Relaxed structures: Al3B2P2As3

Biaxial strain was applied to Al3B2P2As3 in the (11-20) plane. Positive strain is tensile. Indices refer to the conventional cell of the ordered crystal (R3m). The atoms and the rest of the lattice relaxed, so that the only stress is the imposed one.

Al3B2P2As3 (R3m), -1% biaxial strain in the (11-20) plane, relaxed in PBE (VASP):
{"group": "Cm", "cell": {"a": 6.389, "b": 3.747, "c": 15.515, "beta": 97.89}, "sites": [["Al", "2a", 0.2013, 0, 0.6082], ["Al", "2a", 0.2987, 0.5, 0.3987], ["Al", "2a", 0.4974, 0.5, 0.9966], ["As", "2a", 0.2462, 0.5, 0.2383], ["As", "2a", 0.3544, 0, 0.0612], ["As", "2a", 0.4459, 0.5, 0.8365], ["B", "2a", 0.0985, 0.5, 0.7933], ["B", "2a", 0.3991, 0, 0.1963], ["P", "2a", 0.0556, 0.5, 0.6656], ["P", "2a", 0.1529, 0, 0.4554]]}

Al3B2P2As3 (R3m), -2% biaxial strain in the (11-20) plane, relaxed in PBE (VASP):
{"group": "Cm", "cell": {"a": 6.325, "b": 3.771, "c": 15.358, "beta": 97.89}, "sites": [["Al", "2a", 0.1993, 0, 0.6082], ["Al", "2a", 0.298, 0.5, 0.3988], ["Al", "2a", 0.4957, 0.5, 0.9967], ["As", "2a", 0.2466, 0.5, 0.2382], ["As", "2a", 0.3549, 0, 0.061], ["As", "2a", 0.4467, 0.5, 0.8364], ["B", "2a", 0.0992, 0.5, 0.7936], ["B", "2a", 0.3995, 0, 0.1967], ["P", "2a", 0.0557, 0.5, 0.6653], ["P", "2a", 0.1543, 0, 0.4551]]}

Al3B2P2As3 (R3m), -3% biaxial strain in the (11-20) plane, relaxed in PBE (VASP):
{"group": "Cm", "cell": {"a": 6.26, "b": 3.798, "c": 15.201, "beta": 97.89}, "sites": [["Al", "2a", 0.1966, 0, 0.6083], ["Al", "2a", 0.2979, 0.5, 0.3991], ["Al", "2a", 0.4935, 0.5, 0.9968], ["As", "2a", 0.2472, 0.5, 0.2382], ["As", "2a", 0.3553, 0, 0.0608], ["As", "2a", 0.4477, 0.5, 0.8363], ["B", "2a", 0.1001, 0.5, 0.7939], ["B", "2a", 0.4, 0, 0.1972], ["P", "2a", 0.0552, 0.5, 0.6649], ["P", "2a", 0.1564, 0, 0.4547]]}

Al3B2P2As3 (R3m), -3% biaxial strain in the (11-20) plane, other dimensions held, relaxed in PBE (VASP):
{"group": "Cm", "cell": {"a": 6.26, "b": 3.726, "c": 15.201, "beta": 97.89}, "sites": [["Al", "2a", 0.1985, 0, 0.6079], ["Al", "2a", 0.2987, 0.5, 0.3984], ["Al", "2a", 0.4954, 0.5, 0.9962], ["As", "2a", 0.2469, 0.5, 0.2381], ["As", "2a", 0.3548, 0, 0.0612], ["As", "2a", 0.4468, 0.5, 0.8363], ["B", "2a", 0.0991, 0.5, 0.7942], ["B", "2a", 0.3996, 0, 0.1972], ["P", "2a", 0.0551, 0.5, 0.6654], ["P", "2a", 0.1551, 0, 0.455]]}
